Relaxed structures: HfTa4Nb2C7

One point defect at a time was put into HfTa4Nb2C7: C vacancy (next to 2 Hf, 1 Nb and 3 Ta); N interstitial. The perfect cell has 28 atoms. Its lattice was held, and the atoms relaxed.

HfTa4Nb2C7 (C2/m), relaxed in r2SCAN:
{"group": "C2/m", "cell": {"a": 13.85, "b": 3.173, "c": 7.783, "beta": 112.02}, "sites": [["C", "2b", 0, 0.5, 0], ["C", "4i", 0.0716, 0, 0.7217], ["C", "4i", 0.1427, 0.5, 0.4248], ["C", "4i", 0.2138, 0, 0.1412], ["Hf", "2d", 0, 0.5, 0.5], ["Nb", "4i", 0.2155, 0, 0.6427], ["Ta", "4i", 0.0736, 0, 0.213], ["Ta", "4i", 0.1453, 0.5, 0.9294]]}

HfTa4Nb2C7 (C2/m), relaxed in PBEsol:
{"group": "C2/m", "cell": {"a": 13.762, "b": 3.155, "c": 7.736, "beta": 111.99}, "sites": [["C", "2b", 0, 0.5, 0], ["C", "4i", 0.0718, 0, 0.7214], ["C", "4i", 0.1431, 0.5, 0.4256], ["C", "4i", 0.2141, 0, 0.1419], ["Hf", "2d", 0, 0.5, 0.5], ["Nb", "4i", 0.2151, 0, 0.6429], ["Ta", "4i", 0.0732, 0, 0.2133], ["Ta", "4i", 0.1449, 0.5, 0.9299]]}

HfTa4Nb2C7 (C2/m), relaxed in r2SCAN+D3(BJ)-ATM:
{"group": "C2/m", "cell": {"a": 13.823, "b": 3.167, "c": 7.768, "beta": 112.01}, "sites": [["C", "2b", 0, 0.5, 0], ["C", "4i", 0.0716, 0, 0.7216], ["C", "4i", 0.1427, 0.5, 0.4249], ["C", "4i", 0.2139, 0, 0.1413], ["Hf", "2d", 0, 0.5, 0.5], ["Nb", "4i", 0.2154, 0, 0.6428], ["Ta", "4i", 0.0735, 0, 0.2131], ["Ta", "4i", 0.1452, 0.5, 0.9295]]}

A neutral C vacancy (next to 2 Hf, 1 Nb and 3 Ta) in HfTa4Nb2C7 (C2/m), 28-atom cell, relaxed in r2SCAN:
27
Lattice="0 -6.3466 0 6.9251 -1.5867 -0.0009 -2.9168 -3.1733 7.2159" pbc="T T T"
Ta 4.751 -6.362 0.487
Ta 4.725 -3.158 0.489
C 2.547 -6.348 0.993
C 2.553 -3.17 0.997
Ta 0.353 -6.345 1.535
Ta 0.415 -3.174 1.547
C 5.113 -7.938 2.014
C 5.129 -4.755 2.043
Nb 2.902 -7.948 2.591
Nb 2.884 -4.745 2.58
C 0.74 -7.93 3.066
C 0.73 -4.762 3.07
Hf 5.448 -6.318 3.574
Hf 5.469 -3.202 3.575
C 3.269 -3.165 4.145
C 3.268 -6.355 4.156
Nb 1.186 -6.332 4.603
Nb 1.079 -3.191 4.655
C -1.111 -3.173 5.198
Ta 3.526 -7.946 5.713
Ta 3.65 -4.75 5.667
C 1.451 -7.925 6.19
C 1.455 -4.769 6.194
Ta -0.686 -7.988 6.757
Ta -0.714 -4.704 6.762
C -2.906 -7.927 7.208
C 4.008 -6.353 7.21

A neutral C vacancy (next to 2 Hf, 1 Nb and 3 Ta) in HfTa4Nb2C7 (C2/m), 28-atom cell, relaxed in PBEsol:
27
Lattice="0 -6.3104 0 6.8812 -1.5776 0.0002 -2.8971 -3.1552 7.1733" pbc="T T T"
Ta 4.721 -6.323 0.487
Ta 4.696 -3.143 0.488
C 2.532 -6.313 0.993
C 2.539 -3.152 0.998
Ta 0.353 -6.31 1.532
Ta 0.407 -3.155 1.534
C 5.078 -7.893 2.004
C 5.092 -4.728 2.034
Nb 2.889 -7.901 2.573
Nb 2.871 -4.719 2.564
C 0.737 -7.884 3.055
C 0.729 -4.735 3.058
Hf 5.415 -6.283 3.556
Hf 5.432 -3.182 3.557
C 3.246 -6.318 4.127
C 3.246 -3.148 4.118
Nb 1.178 -6.298 4.578
Nb 1.068 -3.169 4.624
C -1.098 -3.155 5.166
Ta 3.63 -4.724 5.637
Ta 3.509 -7.9 5.675
C 1.441 -7.88 6.148
C 1.445 -4.742 6.152
Ta -0.686 -7.94 6.717
Ta -0.709 -4.68 6.721
C -2.885 -7.882 7.165
C 3.985 -6.316 7.167

A neutral C vacancy (next to 2 Hf, 1 Nb and 3 Ta) in HfTa4Nb2C7 (C2/m), 28-atom cell, relaxed in r2SCAN+D3(BJ)-ATM:
27
Lattice="0 -6.3349 0 6.9117 -1.5837 -0.0007 -2.9109 -3.1674 7.2024" pbc="T T T"
Ta 4.742 -6.35 0.486
Ta 4.717 -3.153 0.488
C 2.542 -6.336 0.991
C 2.548 -3.164 0.996
Ta 0.353 -6.334 1.533
Ta 0.413 -3.168 1.545
C 5.103 -7.923 2.011
C 5.119 -4.746 2.04
Nb 2.897 -7.934 2.585
Nb 2.879 -4.736 2.575
C 0.738 -7.915 3.061
C 0.729 -4.753 3.065
Hf 5.438 -6.308 3.57
Hf 5.458 -3.195 3.571
C 3.261 -6.343 4.148
C 3.263 -3.159 4.137
Nb 1.181 -6.321 4.596
Nb 1.077 -3.184 4.646
C -1.108 -3.167 5.188
Ta 3.522 -7.931 5.701
Ta 3.642 -4.742 5.656
C 1.449 -7.91 6.178
C 1.453 -4.76 6.182
Ta -0.685 -7.971 6.742
Ta -0.713 -4.697 6.747
C -2.9 -7.913 7.195
C 4 -6.341 7.196

A neutral N interstitial in HfTa4Nb2C7 (C2/m), 28-atom cell, relaxed in r2SCAN:
29
Lattice="0 -6.3466 0 6.9251 -1.5867 -0.0009 -2.9168 -3.1733 7.2159" pbc="T T T"
C 6.913 -3.15 0.007
Ta 4.657 -6.305 0.517
Ta 4.696 -3.126 0.545
C 2.521 -6.326 1.014
C 2.536 -3.158 1.026
Ta 0.389 -6.266 1.359
Ta 0.392 -3.213 1.516
C 5.014 -7.885 1.955
C 5.106 -4.761 2.021
Nb 2.95 -7.989 2.584
Nb 2.863 -4.79 2.589
C 0.786 -8.049 3.058
C 0.771 -4.623 3.06
N 0.098 -6.896 3.222
Hf 5.461 -6.37 3.608
Hf 5.357 -3.232 3.636
C 3.269 -6.34 4.146
C 3.231 -3.155 4.158
Nb 1.104 -3.211 4.676
Nb 1.182 -6.255 4.774
C -1.131 -3.172 5.198
C -1.177 -6.308 5.299
Ta 3.583 -7.869 5.705
Ta 3.589 -4.703 5.66
C 1.448 -7.907 6.204
C 1.439 -4.731 6.243
Ta -0.696 -7.858 6.678
Ta -0.737 -4.711 6.706
C 3.99 -9.482 7.181

A neutral N interstitial in HfTa4Nb2C7 (C2/m), 28-atom cell, relaxed in PBEsol:
29
Lattice="0 -6.3104 0 6.8812 -1.5776 0.0002 -2.8971 -3.1552 7.1733" pbc="T T T"
C 6.87 -3.137 0.002
Ta 4.641 -6.272 0.511
Ta 4.67 -3.118 0.539
C 2.513 -6.292 1.011
C 2.521 -3.14 1.026
Ta 0.385 -6.231 1.348
Ta 0.383 -3.182 1.507
C 4.982 -7.85 1.943
C 5.071 -4.741 2.013
Nb 2.929 -7.919 2.565
Nb 2.853 -4.755 2.57
C 0.76 -7.967 3.049
C 0.776 -4.599 3.046
N 0.066 -6.815 3.214
Hf -1.441 -4.768 3.586
Hf 5.313 -3.22 3.617
C 3.254 -6.304 4.116
C 3.199 -3.138 4.13
Nb 1.089 -3.184 4.651
Nb 1.176 -6.221 4.752
C -1.118 -3.161 5.166
C -1.16 -6.281 5.27
Ta 3.575 -4.691 5.627
Ta 3.57 -7.835 5.663
C 1.443 -7.866 6.167
C 1.436 -4.7 6.202
Ta -0.696 -7.828 6.646
Ta -0.73 -4.696 6.672
C 3.968 -9.425 7.135

A neutral N interstitial in HfTa4Nb2C7 (C2/m), 28-atom cell, relaxed in r2SCAN+D3(BJ)-ATM:
29
Lattice="0 -6.3349 0 6.9117 -1.5837 -0.0007 -2.9109 -3.1674 7.2024" pbc="T T T"
C 6.9 -3.145 0.007
Ta 4.65 -6.294 0.516
Ta 4.688 -3.121 0.543
C 2.517 -6.314 1.012
C 2.531 -3.152 1.025
Ta 0.389 -6.254 1.357
Ta 0.389 -3.205 1.513
C 5.003 -7.871 1.95
C 5.096 -4.754 2.018
Nb 2.944 -7.97 2.579
Nb 2.859 -4.781 2.584
C 0.781 -8.028 3.053
C 0.771 -4.614 3.055
N 0.091 -6.877 3.218
Hf 5.454 -6.362 3.601
Hf 5.345 -3.227 3.629
C 3.265 -6.328 4.138
C 3.224 -3.15 4.15
Nb 1.1 -3.204 4.667
Nb 1.18 -6.244 4.765
C -1.128 -3.167 5.188
C -1.174 -6.298 5.29
Ta 3.583 -4.697 5.649
Ta 3.577 -7.856 5.693
C 1.446 -7.893 6.193
C 1.437 -4.722 6.231
Ta -0.695 -7.845 6.666
Ta -0.736 -4.704 6.694
C 3.983 -9.465 7.168
